Relaxed structures: PrNi4Cd

In PrNi4Cd, one Cd atom in 4 was replaced by Ga, In or Hg. All runs used one cell of 24 atoms, in which the atoms and the lattice relaxed.

PrNi4Cd (F-43m), spin-polarized, relaxed in PBEsol:
{"group": "F-43m", "cell": {"a": 6.955}, "sites": [["Cd", "4d", 0.25, 0.25, 0.75], ["Ni", "16e", 0.124, 0.124, 0.376], ["Pr", "4a", 0, 0, 0]]}

Ga substituting for Cd in PrNi4Cd (F-43m), 1 in 4, spin-polarized, relaxed in PBEsol:
{"group": "P-43m", "cell": {"a": 6.931}, "sites": [["Cd", "3c", 0, 0.5, 0.5], ["Ga", "1a", 0, 0, 0], ["Ni", "4e", 0.3738, 0.3738, 0.6262], ["Ni", "12i", 0.1249, 0.1249, 0.6283], ["Pr", "4e", 0.2475, 0.2475, 0.2475]]}

In substituting for Cd in PrNi4Cd (F-43m), 1 in 4, spin-polarized, relaxed in PBEsol:
{"group": "P-43m", "cell": {"a": 6.963}, "sites": [["Cd", "3c", 0, 0.5, 0.5], ["In", "1a", 0, 0, 0], ["Ni", "4e", 0.3738, 0.3738, 0.6262], ["Ni", "12i", 0.1255, 0.1255, 0.6266], ["Pr", "4e", 0.252, 0.252, 0.252]]}

Hg substituting for Cd in PrNi4Cd (F-43m), 1 in 4, spin-polarized, relaxed in PBEsol:
{"group": "P-43m", "cell": {"a": 6.959}, "sites": [["Cd", "3c", 0, 0.5, 0.5], ["Hg", "1a", 0, 0, 0], ["Ni", "4e", 0.3742, 0.3742, 0.6258], ["Ni", "12i", 0.1267, 0.1267, 0.6246], ["Pr", "4e", 0.2493, 0.2493, 0.2493]]}
